Relaxed structures: BaMgAgGa

A uniaxial stress strained BaMgAgGa along [0001]. Positive strain is tensile. The atoms and the rest of the lattice relaxed, so that the only stress is the imposed one.

BaMgAgGa (R3m), relaxed in r2SCAN (VASP):
{"group": "R3m", "cell": {"a": 4.731, "c": 17.583}, "sites": [["Ag", "3a", 0, 0, 0.8108], ["Ba", "3a", 0, 0, 0.9992], ["Ga", "3a", 0, 0, 0.1981], ["Mg", "3a", 0, 0, 0.4995]]}

BaMgAgGa (R3m), relaxed in N12 (VASP):
{"group": "R3m", "cell": {"a": 4.726, "c": 17.124}, "sites": [["Ag", "3a", 0, 0, 0.1924], ["Ba", "3a", 0, 0, 0.0002], ["Ga", "3a", 0, 0, 0.8003], ["Mg", "3a", 0, 0, 0.4996]]}

BaMgAgGa (R3m), +1.2% uniaxial strain along [0001], relaxed in r2SCAN (VASP):
{"group": "R3m", "cell": {"a": 4.723, "c": 17.792}, "sites": [["Ag", "3a", 0, 0, 0.8114], ["Ba", "3a", 0, 0, 0.9993], ["Ga", "3a", 0, 0, 0.1975], ["Mg", "3a", 0, 0, 0.4995]]}

BaMgAgGa (R3m), +1.2% uniaxial strain along [0001], relaxed in PBEsol (VASP):
{"group": "R3m", "cell": {"a": 4.69, "c": 17.377}, "sites": [["Ag", "3a", 0, 0, 0.811], ["Ba", "3a", 0, 0, 0.9998], ["Ga", "3a", 0, 0, 0.1993], ["Mg", "3a", 0, 0, 0.4975]]}

BaMgAgGa (R3m), +1.2% uniaxial strain along [0001], relaxed in N12 (VASP):
{"group": "R3m", "cell": {"a": 4.716, "c": 17.331}, "sites": [["Ag", "3a", 0, 0, 0.1918], ["Ba", "3a", 0, 0, 0.0002], ["Ga", "3a", 0, 0, 0.801], ["Mg", "3a", 0, 0, 0.4994]]}

BaMgAgGa (R3m), +2.4% uniaxial strain along [0001], relaxed in r2SCAN (VASP):
{"group": "R3m", "cell": {"a": 4.716, "c": 18.003}, "sites": [["Ag", "3a", 0, 0, 0.812], ["Ba", "3a", 0, 0, 0.9993], ["Ga", "3a", 0, 0, 0.1969], ["Mg", "3a", 0, 0, 0.4994]]}

BaMgAgGa (R3m), +2.4% uniaxial strain along [0001], relaxed in PBEsol (VASP):
{"group": "R3m", "cell": {"a": 4.682, "c": 17.583}, "sites": [["Ag", "3a", 0, 0, 0.1883], ["Ba", "3a", 0, 0, 0.0001], ["Ga", "3a", 0, 0, 0.8013], ["Mg", "3a", 0, 0, 0.5026]]}

BaMgAgGa (R3m), +2.4% uniaxial strain along [0001], relaxed in N12 (VASP):
{"group": "R3m", "cell": {"a": 4.707, "c": 17.536}, "sites": [["Ag", "3a", 0, 0, 0.1912], ["Ba", "3a", 0, 0, 0.0003], ["Ga", "3a", 0, 0, 0.8018], ["Mg", "3a", 0, 0, 0.499]]}

BaMgAgGa (R3m), +3.6% uniaxial strain along [0001], relaxed in r2SCAN (VASP):
{"group": "R3m", "cell": {"a": 4.709, "c": 18.214}, "sites": [["Ag", "3a", 0, 0, 0.8126], ["Ba", "3a", 0, 0, 0.9994], ["Ga", "3a", 0, 0, 0.1964], ["Mg", "3a", 0, 0, 0.4993]]}

BaMgAgGa (R3m), +3.6% uniaxial strain along [0001], relaxed in PBEsol (VASP):
{"group": "R3m", "cell": {"a": 4.675, "c": 17.789}, "sites": [["Ag", "3a", 0, 0, 0.8123], ["Ba", "3a", 0, 0, 0.9999], ["Ga", "3a", 0, 0, 0.1982], ["Mg", "3a", 0, 0, 0.4973]]}

BaMgAgGa (R3m), +3.6% uniaxial strain along [0001], relaxed in N12 (VASP):
{"group": "R3m", "cell": {"a": 4.698, "c": 17.742}, "sites": [["Ag", "3a", 0, 0, 0.8092], ["Ba", "3a", 0, 0, 0.9997], ["Ga", "3a", 0, 0, 0.1977], ["Mg", "3a", 0, 0, 0.501]]}

BaMgAgGa (R3m), +3.6% uniaxial strain along [0001], other dimensions held, relaxed in r2SCAN (VASP):
{"group": "R3m", "cell": {"a": 4.73, "c": 18.214}, "sites": [["Ag", "3a", 0, 0, 0.1872], ["Ba", "3a", 0, 0, 0.0008], ["Ga", "3a", 0, 0, 0.8037], ["Mg", "3a", 0, 0, 0.5007]]}

BaMgAgGa (R3m), +3.6% uniaxial strain along [0001], other dimensions held, relaxed in PBEsol (VASP):
{"group": "R3m", "cell": {"a": 4.699, "c": 17.789}, "sites": [["Ag", "3a", 0, 0, 0.1874], ["Ba", "3a", 0, 0, 0.0002], ["Ga", "3a", 0, 0, 0.8021], ["Mg", "3a", 0, 0, 0.5028]]}

BaMgAgGa (R3m), +3.6% uniaxial strain along [0001], other dimensions held, relaxed in N12 (VASP):
{"group": "R3m", "cell": {"a": 4.726, "c": 17.742}, "sites": [["Ag", "3a", 0, 0, 0.8095], ["Ba", "3a", 0, 0, 0.9997], ["Ga", "3a", 0, 0, 0.1975], ["Mg", "3a", 0, 0, 0.5009]]}
